Relaxed structures: MgCdZnTe3

Films of MgCdZnTe3 with (10-10) faces were cut to different thicknesses. Each has the bulk's composition, and bare surfaces. Indices refer to the conventional cell of the ordered crystal (P63mc). The in-plane lattice was held at the bulk's, and all atoms relaxed.

The (10-10) surface of MgCdZnTe3 (P63mc), 3.9 Å film, relaxed in PBEsol (Quantum ESPRESSO):
12
Lattice="4.4653 0 0 0 22.1248 0 0 0 14.289" pbc="T T F"
Te 2.233 12.294 6.085
Te 2.233 19.536 6.11
Te 2.233 4.641 6.254
Zn 0 3.501 7.002
Cd 0 10.944 6.985
Mg 0 18.225 6.962
Mg 2.233 7.162 7.327
Zn 2.233 14.563 7.287
Cd 2.233 22.006 7.304
Te 0 15.703 8.035
Te 0 1.231 8.204
Te 0 8.474 8.179

The (10-10) surface of MgCdZnTe3 (P63mc), 7.7 Å film, relaxed in PBEsol (Quantum ESPRESSO):
24
Lattice="4.4653 0 0 0 22.1248 0 0 0 18.1559" pbc="T T F"
Te 2.233 19.217 6.123
Te 2.233 12.182 6.218
Te 2.233 4.485 6.316
Cd 2.233 21.742 7.086
Mg 2.233 6.998 7.279
Zn 2.233 14.469 7.302
Zn 0 3.87 7.602
Mg 0 18.595 7.614
Te 0 1.133 7.73
Cd 0 11.404 7.703
Te 0 8.477 7.876
Te 0 15.708 7.977
Te 0 4.646 10.179
Te 0 19.539 10.28
Te 0 12.195 10.426
Cd 0 0.341 10.453
Mg 0 7.532 10.542
Zn 0 14.932 10.554
Zn 2.233 3.406 10.854
Mg 2.233 18.061 10.877
Cd 2.233 10.68 11.07
Te 2.233 15.548 11.84
Te 2.233 1.12 11.938
Te 2.233 8.154 12.033

The (10-10) surface of MgCdZnTe3 (P63mc), 11.6 Å film, relaxed in PBEsol (Quantum ESPRESSO):
36
Lattice="4.4653 0 0 0 22.1248 0 0 0 22.0228" pbc="T T F"
Te 2.233 19.17 6.084
Te 2.233 12.15 6.173
Te 2.233 4.411 6.44
Cd 2.233 21.694 7.041
Mg 2.233 6.971 7.231
Zn 2.233 14.415 7.299
Mg 0 18.516 7.569
Te 0 1.093 7.674
Cd 0 11.365 7.653
Zn 0 3.836 7.75
Te 0 8.45 7.822
Te 0 15.659 7.976
Te 0 19.421 10.229
Cd 0 0.119 10.319
Te 0 4.616 10.305
Mg 0 7.446 10.445
Te 0 12.191 10.356
Zn 0 14.835 10.519
Zn 2.233 3.772 11.504
Mg 2.233 18.509 11.578
Te 2.233 1.129 11.667
Cd 2.233 11.181 11.704
Te 2.233 15.678 11.718
Te 2.233 8.359 11.794
Te 2.233 4.596 14.046
Te 2.233 19.512 14.201
Te 2.233 12.155 14.349
Zn 2.233 14.899 14.273
Cd 2.233 0.302 14.37
Mg 2.233 7.454 14.454
Zn 0 3.352 14.724
Mg 0 18.033 14.792
Cd 0 10.632 14.982
Te 0 15.474 15.583
Te 0 1.087 15.85
Te 0 8.107 15.939
